CeNiAl3Si (Cm)

CeNiAl3Si was derived from CeNiAl4 (Cmcm) by replacing 25% of the Al by Si in an ordered pattern.

Structure relaxed by r2SCAN in our DFT code. Relaxed separately: the hybrid HSE06 (our DFT code), PBEsol (our DFT code) and the machine-learned potential PET-OMat-S.

Computing times, on virtual CPUs of a shared AMD EPYC server
Method | k-points | One run
r2SCAN (our DFT code) | 8×5×8 | 3.7 min on 2 CPUs
r2SCAN (GPAW) | 8×5×8 | not given
PBEsol (our DFT code) | 8×5×8 | 82 s on 2 CPUs
OFR2 (VASP) | 8×5×8 | not given
r2SCAN (our DFT code, second run) | 8×5×8 | 4.7 min on 1 CPU
HSE06 (our DFT code) | 8×5×8 | 12 min on 16 CPUs
PET-OMat-S | n/a | under 1 s on 1 CPU
One run is the wall time to compute the 12-atom cell from scratch, at fixed geometry with those k-points, plus any analysis of its bands, orbitals and charges, which differs between methods.

The properties listed below are for a state with no moment on Ni. HSE06 tends to make a metal's bands too wide and its moments too large, so a GGA is often nearer to measurement. The density of states is a broadened average over interpolated bands, and can be 20% or more from the value at the Fermi level itself. A review of the runs doubts the density of states, as the average over energy may be far from the value at the Fermi level itself, and can even change the other way.

Monoclinic, Cm (No. 8), with a = 15.588 Å, b = 4.021 Å, c = 6.491 Å, β = 91.4°
Si 2a (0.0012, 0, 0.502), 2a (0.1964, 0, 0.048)
Al 2a (0.9988, 0, 0.003), 2a (0.4206, 0, 0.751), 2a (0.5770, 0, 0.258), 2a (0.8051, 0, 0.551), 2a (0.1900, 0, 0.439), 2a (0.8132, 0, 0.948)
Ni 2a (0.2729, 0, 0.752), 2a (0.7229, 0, 0.235)
Ce 2a (0.6106, 0, 0.753), 2a (0.3913, 0, 0.260)

Method | Formation energy (eV/atom) | Volume per atom (Å³) | Bulk modulus (GPa) | Density of states within 0.4 eV of E_F (states/eV per atom)
r2SCAN | −0.534 | 16.95 | n/a | 1.09
HSE06 | −0.584 | 16.77 | n/a | 0.55
PBEsol | −0.544 | 16.70 | n/a | 1.27
PET-OMat-S | −0.548 | 17.14 | 91 | n/a

It has no band gap in r2SCAN, and the states at the Fermi level are mainly Ce f. It has none in HSE06 either.

At 0 K, PET-OMat-S finds no imaginary vibration in a supercell of 48 atoms. Its r2SCAN energy of mixing from CeNiAl4 and CeNiSi4 in the Cmcm structure is −16 meV/atom.